Relaxed structures: CdZn3O4

The amount of Al in CdZn3O4 was varied, by putting it in place of one Zn atom (site 1 of 6) in cells of 64 and 16 atoms. In each cell the atoms and the lattice relaxed.

CdZn3O4 (P3m1), relaxed in r2SCAN:
{"group": "P3m1", "cell": {"a": 3.299, "c": 21.756}, "sites": [["Cd", "1a", 0, 0, 0.1314], ["Cd", "1c", "2/3", "1/3", 0.7496], ["O", "1a", 0, 0, 0.2329], ["O", "1a", 0, 0, 0.4692], ["O", "1a", 0, 0, 0.7045], ["O", "1a", 0, 0, 0.9692], ["O", "1c", "2/3", "1/3", 0.0863], ["O", "1c", "2/3", "1/3", 0.3511], ["O", "1c", "2/3", "1/3", 0.5873], ["O", "1c", "2/3", "1/3", 0.8511], ["Zn", "1a", 0, 0, 0.3789], ["Zn", "1a", 0, 0, 0.6152], ["Zn", "1a", 0, 0, 0.879], ["Zn", "1c", "2/3", "1/3", 0.2608], ["Zn", "1c", "2/3", "1/3", 0.4971], ["Zn", "1c", "2/3", "1/3", 0.997]]}

CdZn3O4 (P3m1), relaxed in r2SCAN+D3(BJ)-ATM:
{"group": "P3m1", "cell": {"a": 3.29, "c": 21.716}, "sites": [["Cd", "1a", 0, 0, 0.1316], ["Cd", "1c", "2/3", "1/3", 0.7497], ["O", "1a", 0, 0, 0.233], ["O", "1a", 0, 0, 0.4692], ["O", "1a", 0, 0, 0.7043], ["O", "1a", 0, 0, 0.9692], ["O", "1c", "2/3", "1/3", 0.0863], ["O", "1c", "2/3", "1/3", 0.3511], ["O", "1c", "2/3", "1/3", 0.5873], ["O", "1c", "2/3", "1/3", 0.8511], ["Zn", "1a", 0, 0, 0.3789], ["Zn", "1a", 0, 0, 0.615], ["Zn", "1a", 0, 0, 0.879], ["Zn", "1c", "2/3", "1/3", 0.2608], ["Zn", "1c", "2/3", "1/3", 0.4971], ["Zn", "1c", "2/3", "1/3", 0.997]]}

Al substituting for Zn (site 1 of 6) in CdZn3O4 (P3m1), 4.17% Al, relaxed in r2SCAN:
{"group": "P3m1", "cell": {"a": 6.581, "c": 21.784}, "sites": [["Al", "1a", 0, 0, 0.9966], ["Cd", "1a", 0, 0, 0.7482], ["Cd", "1c", "2/3", "1/3", 0.1326], ["Cd", "3d", 0.0004, 0.5002, 0.7502], ["Cd", "3d", 0.1642, 0.3285, 0.1315], ["O", "1a", 0, 0, 0.0771], ["O", "1a", 0, 0, 0.3513], ["O", "1a", 0, 0, 0.5877], ["O", "1a", 0, 0, 0.851], ["O", "1c", "2/3", "1/3", 0.2331], ["O", "1c", "2/3", "1/3", 0.4691], ["O", "1c", "2/3", "1/3", 0.7053], ["O", "1c", "2/3", "1/3", 0.9685], ["O", "3d", 0.0004, 0.5002, 0.3509], ["O", "3d", 0.0017, 0.5008, 0.0855], ["O", "3d", 0.0021, 0.5011, 0.8535], ["O", "3d", 0.1523, 0.3047, 0.9709], ["O", "3d", 0.1662, 0.3324, 0.2319], ["O", "3d", 0.1667, 0.3333, 0.4694], ["O", "3d", 0.1677, 0.3353, 0.7046], ["O", "3d", 0.5003, 0.0005, 0.5875], ["Zn", "1a", 0, 0, 0.2613], ["Zn", "1a", 0, 0, 0.4974], ["Zn", "1c", "2/3", "1/3", 0.3787], ["Zn", "1c", "2/3", "1/3", 0.6156], ["Zn", "1c", "2/3", "1/3", 0.8779], ["Zn", "3d", 0.0005, 0.5003, 0.2608], ["Zn", "3d", 0.1655, 0.3311, 0.8779], ["Zn", "3d", 0.1668, 0.3336, 0.3792], ["Zn", "3d", 0.1669, 0.3339, 0.615], ["Zn", "3d", 0.5002, 0.0004, 0.4972], ["Zn", "3d", 0.5022, 0.0045, 0.9977]]}

Al substituting for Zn (site 1 of 6) in CdZn3O4 (P3m1), 4.17% Al, relaxed in PBE:
{"group": "P3m1", "cell": {"a": 6.678, "c": 22.056}, "sites": [["Al", "1a", 0, 0, 0.9966], ["Cd", "1a", 0, 0, 0.7483], ["Cd", "1c", "2/3", "1/3", 0.1324], ["Cd", "3d", 0.0005, 0.5002, 0.75], ["Cd", "3d", 0.1643, 0.3286, 0.1309], ["O", "1a", 0, 0, 0.0772], ["O", "1a", 0, 0, 0.3508], ["O", "1a", 0, 0, 0.588], ["O", "1a", 0, 0, 0.851], ["O", "1c", "2/3", "1/3", 0.2325], ["O", "1c", "2/3", "1/3", 0.4691], ["O", "1c", "2/3", "1/3", 0.7059], ["O", "1c", "2/3", "1/3", 0.9686], ["O", "3d", 0.0005, 0.5002, 0.3506], ["O", "3d", 0.0013, 0.5007, 0.086], ["O", "3d", 0.0022, 0.5011, 0.8533], ["O", "3d", 0.152, 0.304, 0.9712], ["O", "3d", 0.1662, 0.3323, 0.2311], ["O", "3d", 0.1667, 0.3333, 0.4694], ["O", "3d", 0.1675, 0.335, 0.7052], ["O", "3d", 0.5002, 0.0005, 0.5879], ["Zn", "1a", 0, 0, 0.2608], ["Zn", "1a", 0, 0, 0.4975], ["Zn", "1c", "2/3", "1/3", 0.3786], ["Zn", "1c", "2/3", "1/3", 0.616], ["Zn", "1c", "2/3", "1/3", 0.8777], ["Zn", "3d", 0.0006, 0.5003, 0.2603], ["Zn", "3d", 0.1655, 0.331, 0.8779], ["Zn", "3d", 0.1668, 0.3335, 0.379], ["Zn", "3d", 0.1669, 0.3338, 0.6155], ["Zn", "3d", 0.5002, 0.0004, 0.4973], ["Zn", "3d", 0.5028, 0.0056, 0.9982]]}

Al substituting for Zn (site 1 of 6) in CdZn3O4 (P3m1), 4.17% Al, relaxed in r2SCAN+D3(BJ)-ATM:
{"group": "P3m1", "cell": {"a": 6.563, "c": 21.743}, "sites": [["Al", "1a", 0, 0, 0.9965], ["Cd", "1a", 0, 0, 0.7483], ["Cd", "1c", "2/3", "1/3", 0.1327], ["Cd", "3d", 0.0005, 0.5003, 0.7503], ["Cd", "3d", 0.1641, 0.3283, 0.1316], ["O", "1a", 0, 0, 0.0771], ["O", "1a", 0, 0, 0.3512], ["O", "1a", 0, 0, 0.5877], ["O", "1a", 0, 0, 0.851], ["O", "1c", "2/3", "1/3", 0.2331], ["O", "1c", "2/3", "1/3", 0.4691], ["O", "1c", "2/3", "1/3", 0.7053], ["O", "1c", "2/3", "1/3", 0.9685], ["O", "3d", 0.0004, 0.5002, 0.3509], ["O", "3d", 0.0018, 0.5009, 0.0855], ["O", "3d", 0.0021, 0.5011, 0.8535], ["O", "3d", 0.1525, 0.305, 0.9708], ["O", "3d", 0.1662, 0.3324, 0.2319], ["O", "3d", "1/6", 0.3333, 0.4695], ["O", "3d", 0.1677, 0.3353, 0.7045], ["O", "3d", 0.5003, 0.0006, 0.5876], ["Zn", "1a", 0, 0, 0.2613], ["Zn", "1a", 0, 0, 0.4974], ["Zn", "1c", "2/3", "1/3", 0.3788], ["Zn", "1c", "2/3", "1/3", 0.6157], ["Zn", "1c", "2/3", "1/3", 0.8779], ["Zn", "3d", 0.0005, 0.5003, 0.2608], ["Zn", "3d", 0.1656, 0.3311, 0.8779], ["Zn", "3d", 0.1668, 0.3335, 0.3792], ["Zn", "3d", 0.167, 0.3339, 0.615], ["Zn", "3d", 0.5002, 0.0004, 0.4973], ["Zn", "3d", 0.5021, 0.0042, 0.9977]]}

Al substituting for Zn (site 1 of 6) in CdZn3O4 (P3m1), 16.7% Al, relaxed in r2SCAN (doubtful):
16
Lattice="3.268 0 0 -1.634 2.8302 0 0 0 21.5927" pbc="T T T"
O 1.634 0.943 1.594
Cd 0 0 2.652
O 0 0 4.822
Zn 1.634 0.943 5.487
O 1.634 0.943 7.434
Zn 0 0 8.088
O 0 0 10.037
Zn 1.634 0.943 10.689
O 1.634 0.943 12.639
Zn 0 0 13.288
O 0 0 15.223
Cd 1.634 0.943 16.282
Zn 0 0 18.861
O 1.634 0.943 19.433
O 0 0 21.27
Al 1.634 0.943 21.364

Al substituting for Zn (site 1 of 6) in CdZn3O4 (P3m1), 16.7% Al, relaxed in PBE:
16
Lattice="3.3175 0 0 -1.6587 2.873 0 0 0 21.8368" pbc="T T T"
O 1.659 0.958 1.615
Cd 0 0 2.67
O 0 0 4.863
Zn 1.659 0.958 5.536
O 1.659 0.958 7.51
Zn 0 0 8.173
O 0 0 10.15
Zn 1.659 0.958 10.809
O 1.659 0.958 12.788
Zn 0 0 13.444
O 0 0 15.407
Cd 1.659 0.958 16.457
Zn 0 0 19.091
O 1.659 0.958 19.662
O 0 0 21.517
Al 1.659 0.958 21.611

Al substituting for Zn (site 1 of 6) in CdZn3O4 (P3m1), 16.7% Al, relaxed in r2SCAN+D3(BJ)-ATM:
16
Lattice="3.2587 0 0 -1.6293 2.8221 0 0 0 21.5165" pbc="T T T"
O 1.629 0.941 1.578
Cd 0 0 2.638
O 0 0 4.804
Zn 1.629 0.941 5.468
O 1.629 0.941 7.411
Zn 0 0 8.064
O 0 0 10.009
Zn 1.629 0.941 10.66
O 1.629 0.941 12.606
Zn 0 0 13.256
O 0 0 15.186
Cd 1.629 0.941 16.248
Zn 0 0 18.768
O 1.629 0.941 19.347
O 0 0 21.181
Al 1.629 0.941 21.274
